Relaxed structures: La3GeSe2

In La3GeSe2, one Ge atom in 5 was replaced by Si or Sb. All runs used one cell of 30 atoms, in which the atoms and the lattice relaxed.

La3GeSe2 (C2/m), relaxed in r2SCAN:
{"group": "C2/m", "cell": {"a": 7.558, "b": 13.126, "c": 4.381, "beta": 125.42}, "sites": [["Ge", "2d", 0, 0.5, 0.5], ["La", "2a", 0, 0, 0], ["La", "4g", 0, 0.339, 0], ["Se", "4h", 0, 0.1674, 0.5]]}

La3GeSe2 (C2/m), relaxed in PBEsol:
{"group": "C2/m", "cell": {"a": 7.448, "b": 12.887, "c": 4.325, "beta": 125.48}, "sites": [["Ge", "2d", 0, 0.5, 0.5], ["La", "2a", 0, 0, 0], ["La", "4g", 0, 0.3364, 0], ["Se", "4h", 0, 0.1668, 0.5]]}

La3GeSe2 (C2/m), relaxed in HSE12s:
{"group": "C2/m", "cell": {"a": 7.538, "b": 13.089, "c": 4.371, "beta": 125.43}, "sites": [["Ge", "2d", 0, 0.5, 0.5], ["La", "2a", 0, 0, 0], ["La", "4g", 0, 0.3387, 0], ["Se", "4h", 0, 0.1672, 0.5]]}

La3GeSe2 (C2/m), relaxed in HSE06:
{"group": "C2/m", "cell": {"a": 7.531, "b": 13.075, "c": 4.367, "beta": 125.43}, "sites": [["Ge", "2d", 0, 0.5, 0.5], ["La", "2a", 0, 0, 0], ["La", "4g", 0, 0.3388, 0], ["Se", "4h", 0, 0.1672, 0.5]]}

Si substituting for Ge in La3GeSe2 (C2/m), 1 in 5, relaxed in r2SCAN:
{"group": "C2/m", "cell": {"a": 14.509, "b": 13.129, "c": 10.705, "beta": 119.78}, "sites": [["Ge", "4i", 0.1001, 0, 0.9001], ["Ge", "4i", 0.2, 0.5, 0.3], ["La", "2b", 0, 0.5, 0], ["La", "4g", 0, 0.161, 0], ["La", "4i", 0.1, 0, 0.3998], ["La", "4i", 0.1991, 0.5, 0.7986], ["La", "8j", 0.0996, 0.3396, 0.4005], ["La", "8j", 0.2001, 0.161, 0.8], ["Se", "4h", 0, 0.1672, 0.5], ["Se", "8j", 0.1001, 0.3326, 0.9001], ["Se", "8j", 0.1998, 0.1675, 0.3], ["Si", "2d", 0, 0.5, 0.5]]}

Si substituting for Ge in La3GeSe2 (C2/m), 1 in 5, relaxed in PBEsol:
{"group": "C2/m", "cell": {"a": 14.313, "b": 12.889, "c": 10.56, "beta": 119.9}, "sites": [["Ge", "4i", 0.1002, 0, 0.9002], ["Ge", "4i", 0.2, 0.5, 0.3001], ["La", "2b", 0, 0.5, 0], ["La", "4g", 0, 0.1636, 0], ["La", "4i", 0.0999, 0, 0.3998], ["La", "4i", 0.1992, 0.5, 0.7985], ["La", "8j", 0.0996, 0.337, 0.4006], ["La", "8j", 0.2001, 0.1636, 0.8], ["Se", "4h", 0, 0.1667, 0.5], ["Se", "8j", 0.1001, 0.3331, 0.9], ["Se", "8j", 0.1998, 0.167, 0.3001], ["Si", "2d", 0, 0.5, 0.5]]}

Si substituting for Ge in La3GeSe2 (C2/m), 1 in 5, relaxed in HSE12s:
{"group": "C2/m", "cell": {"a": 14.47, "b": 13.089, "c": 10.676, "beta": 119.79}, "sites": [["Ge", "4i", 0.1002, 0, 0.9003], ["Ge", "4i", 0.2, 0.5, 0.3001], ["La", "2b", 0, 0.5, 0], ["La", "4g", 0, 0.1613, 0], ["La", "4i", 0.1, 0, 0.3997], ["La", "4i", 0.1989, 0.5, 0.7982], ["La", "8j", 0.0995, 0.3394, 0.4007], ["La", "8j", 0.2002, 0.1613, 0.8001], ["Se", "4h", 0, 0.167, 0.5], ["Se", "8j", 0.1001, 0.3328, 0.9], ["Se", "8j", 0.1998, 0.1674, 0.3001], ["Si", "2d", 0, 0.5, 0.5]]}

Si substituting for Ge in La3GeSe2 (C2/m), 1 in 5, relaxed in HSE06:
{"group": "C2/m", "cell": {"a": 14.458, "b": 13.075, "c": 10.666, "beta": 119.8}, "sites": [["Ge", "4i", 0.1002, 0, 0.9002], ["Ge", "4i", 0.2, 0.5, 0.3001], ["La", "2b", 0, 0.5, 0], ["La", "4g", 0, 0.1612, 0], ["La", "4i", 0.1, 0, 0.3997], ["La", "4i", 0.199, 0.5, 0.7983], ["La", "8j", 0.0995, 0.3395, 0.4007], ["La", "8j", 0.2002, 0.1612, 0.8001], ["Se", "4h", 0, 0.1671, 0.5], ["Se", "8j", 0.1001, 0.3327, 0.9], ["Se", "8j", 0.1998, 0.1674, 0.3001], ["Si", "2d", 0, 0.5, 0.5]]}

Sb substituting for Ge in La3GeSe2 (C2/m), 1 in 5, relaxed in r2SCAN:
{"group": "C2/m", "cell": {"a": 14.563, "b": 13.143, "c": 10.751, "beta": 119.79}, "sites": [["Ge", "4i", 0.0975, 0, 0.8961], ["Ge", "4i", 0.1995, 0.5, 0.2994], ["La", "2b", 0, 0.5, 0], ["La", "4g", 0, 0.1607, 0], ["La", "4i", 0.1006, 0, 0.4013], ["La", "4i", 0.2067, 0.5, 0.8119], ["La", "8j", 0.1035, 0.3335, 0.3954], ["La", "8j", 0.1991, 0.161, 0.7995], ["Sb", "2d", 0, 0.5, 0.5], ["Se", "4h", 0, 0.1681, 0.5], ["Se", "8j", 0.0999, 0.3326, 0.9005], ["Se", "8j", 0.2017, 0.1656, 0.2991]]}

Sb substituting for Ge in La3GeSe2 (C2/m), 1 in 5, relaxed in PBEsol:
{"group": "C2/m", "cell": {"a": 14.363, "b": 12.914, "c": 10.6, "beta": 119.87}, "sites": [["Ge", "4i", 0.0973, 0, 0.8955], ["Ge", "4i", 0.1993, 0.5, 0.2993], ["La", "2b", 0, 0.5, 0], ["La", "4g", 0, 0.1629, 0], ["La", "4i", 0.101, 0, 0.4016], ["La", "4i", 0.206, 0.5, 0.8114], ["La", "8j", 0.1031, 0.3312, 0.396], ["La", "8j", 0.1991, 0.1635, 0.7995], ["Sb", "2d", 0, 0.5, 0.5], ["Se", "4h", 0, 0.1674, 0.5], ["Se", "8j", 0.0998, 0.3329, 0.9006], ["Se", "8j", 0.2019, 0.1649, 0.2989]]}

Sb substituting for Ge in La3GeSe2 (C2/m), 1 in 5, relaxed in HSE12s:
{"group": "C2/m", "cell": {"a": 14.52, "b": 13.105, "c": 10.72, "beta": 119.8}, "sites": [["Ge", "4i", 0.0975, 0, 0.8961], ["Ge", "4i", 0.1995, 0.5, 0.2993], ["La", "2b", 0, 0.5, 0], ["La", "4g", 0, 0.161, 0], ["La", "4i", 0.1004, 0, 0.4013], ["La", "4i", 0.2067, 0.5, 0.8117], ["La", "8j", 0.1034, 0.3335, 0.3955], ["La", "8j", 0.199, 0.1613, 0.7996], ["Sb", "2d", 0, 0.5, 0.5], ["Se", "4h", 0, 0.1681, 0.5], ["Se", "8j", 0.0998, 0.3329, 0.9004], ["Se", "8j", 0.2018, 0.1655, 0.2992]]}

Sb substituting for Ge in La3GeSe2 (C2/m), 1 in 5, relaxed in HSE06:
{"group": "C2/m", "cell": {"a": 14.507, "b": 13.091, "c": 10.71, "beta": 119.8}, "sites": [["Ge", "4i", 0.0975, 0, 0.8961], ["Ge", "4i", 0.1995, 0.5, 0.2993], ["La", "2b", 0, 0.5, 0], ["La", "4g", 0, 0.1609, 0], ["La", "4i", 0.1004, 0, 0.4013], ["La", "4i", 0.2067, 0.5, 0.8118], ["La", "8j", 0.1035, 0.3335, 0.3954], ["La", "8j", 0.199, 0.1612, 0.7996], ["Sb", "2d", 0, 0.5, 0.5], ["Se", "4h", 0, 0.1681, 0.5], ["Se", "8j", 0.0998, 0.3328, 0.9004], ["Se", "8j", 0.2018, 0.1655, 0.2992]]}
